Relaxed structures: TiSiC2

Hydrostatic pressure was applied to TiSiC2. The atoms and the lattice relaxed at each pressure.

TiSiC2 (P-4m2), relaxed in r2SCAN (VASP):
{"group": "P-4m2", "cell": {"a": 3.19, "c": 4.619}, "sites": [["C", "2g", 0, 0.5, 0.2286], ["Si", "1b", 0.5, 0.5, 0], ["Ti", "1d", 0, 0, 0.5]]}

TiSiC2 (P-4m2), relaxed in LDA (GPAW):
{"group": "P-4m2", "cell": {"a": 3.157, "c": 4.575}, "sites": [["C", "2g", 0, 0.5, 0.2301], ["Si", "1b", 0.5, 0.5, 0], ["Ti", "1d", 0, 0, 0.5]]}

TiSiC2 (P-4m2), at 5 GPa, relaxed in r2SCAN (VASP):
{"group": "P-4m2", "cell": {"a": 3.163, "c": 4.584}, "sites": [["C", "2g", 0, 0.5, 0.2282], ["Si", "1b", 0.5, 0.5, 0], ["Ti", "1d", 0, 0, 0.5]]}

TiSiC2 (P-4m2), at 5 GPa, relaxed in PBEsol (VASP):
{"group": "P-4m2", "cell": {"a": 3.151, "c": 4.571}, "sites": [["C", "2g", 0, 0.5, 0.2296], ["Si", "1b", 0.5, 0.5, 0], ["Ti", "1d", 0, 0, 0.5]]}

TiSiC2 (P-4m2), at 5 GPa, relaxed in LDA (GPAW):
{"group": "P-4m2", "cell": {"a": 3.132, "c": 4.54}, "sites": [["C", "2g", 0, 0.5, 0.2298], ["Si", "1b", 0.5, 0.5, 0], ["Ti", "1d", 0, 0, 0.5]]}

TiSiC2 (P-4m2), at 10 GPa, relaxed in r2SCAN (VASP):
{"group": "P-4m2", "cell": {"a": 3.138, "c": 4.551}, "sites": [["C", "2g", 0, 0.5, 0.2279], ["Si", "1b", 0.5, 0.5, 0], ["Ti", "1d", 0, 0, 0.5]]}

TiSiC2 (P-4m2), at 10 GPa, relaxed in PBEsol (VASP):
{"group": "P-4m2", "cell": {"a": 3.126, "c": 4.538}, "sites": [["C", "2g", 0, 0.5, 0.2294], ["Si", "1b", 0.5, 0.5, 0], ["Ti", "1d", 0, 0, 0.5]]}

TiSiC2 (P-4m2), at 10 GPa, relaxed in LDA (GPAW):
{"group": "P-4m2", "cell": {"a": 3.108, "c": 4.509}, "sites": [["C", "2g", 0, 0.5, 0.2296], ["Si", "1b", 0.5, 0.5, 0], ["Ti", "1d", 0, 0, 0.5]]}

TiSiC2 (P-4m2), at 15 GPa, relaxed in r2SCAN (VASP):
{"group": "P-4m2", "cell": {"a": 3.116, "c": 4.521}, "sites": [["C", "2g", 0, 0.5, 0.2277], ["Si", "1b", 0.5, 0.5, 0], ["Ti", "1d", 0, 0, 0.5]]}

TiSiC2 (P-4m2), at 15 GPa, relaxed in PBEsol (VASP):
{"group": "P-4m2", "cell": {"a": 3.103, "c": 4.508}, "sites": [["C", "2g", 0, 0.5, 0.2292], ["Si", "1b", 0.5, 0.5, 0], ["Ti", "1d", 0, 0, 0.5]]}

TiSiC2 (P-4m2), at 15 GPa, relaxed in LDA (GPAW):
{"group": "P-4m2", "cell": {"a": 3.086, "c": 4.48}, "sites": [["C", "2g", 0, 0.5, 0.2295], ["Si", "1b", 0.5, 0.5, 0], ["Ti", "1d", 0, 0, 0.5]]}
